Cubic Nb2Co21B6 from first principles

The starting structure is Materials Project mp-1192832.

VASP relaxed the atoms and the lattice in PBE, with PBE PAW potentials (B, Co, Nb_pv), a 520 eV cutoff, Gaussian smearing of 0.1 eV and 5×5×5 k-points along the computed cell's own vectors. The spins are collinear and spin–orbit coupling is left out, so no moment has an orbital part. An atom's moment is the part within a sphere round it, so the atoms' moments needn't add up to the cell's. In a test, such moments on V to Ni lay typically 0.2 to 0.4 μB from measured ordered moments.

Computing times, on virtual CPUs of a shared server
Method | k-points | Work | Runs | Total CPU time
PBE (VASP) | 5×5×5 | 1 cell of 29 atoms, relaxed | 2 | 68 min
A total includes any relaxation, mostly from another method's geometry, and further runs for band edges, spin states, other properties or references, whose cells and meshes can differ.

The PBE formation energy is against the pure elements, each relaxed by the same method, and has no fitted corrections. In a test on known compounds, such values lay typically 0.05 eV per atom from measured enthalpies, and over 0.18 in one case of ten. It doesn't show whether the crystal is stable against other compounds.

The crystal is cubic, Fm-3m (No. 225), with a = 10.494 Å. These and the sites are of the conventional cell, and the computed one has 29 atoms.

Element | Site | Position | Spin moment in PBE (μB)
B | 24e | 0, 0, 0.2736 | −0.06
Co | 4a | 0, 0, 0 | 1.60
Co | 32f | 0.1162, 0.1162, 0.3838 | 0.50
Co | 48h | 0, 0.1692, 0.1692 | 1.21
Nb | 8c | 1/4, 1/4, 1/4 | −0.30

Property | Method and value
Net spin moment of the 29-atom cell | PBE gives 18.77 μB
Formation energy | PBE gives −0.265 eV/atom
Volume | PBE gives 9.96 Å³ per atom

In PBE the state given has parallel spins, and no gap or one of under 0.1 eV. Its spins started with sizes of 2.5 μB on Co. The crystal was relaxed from a start with parallel spins. No other order was tried, so the true one is left open. The relaxation kept the symmetry of the atoms and their starting spins. Any distortions of under 0.02 Å were then averaged out.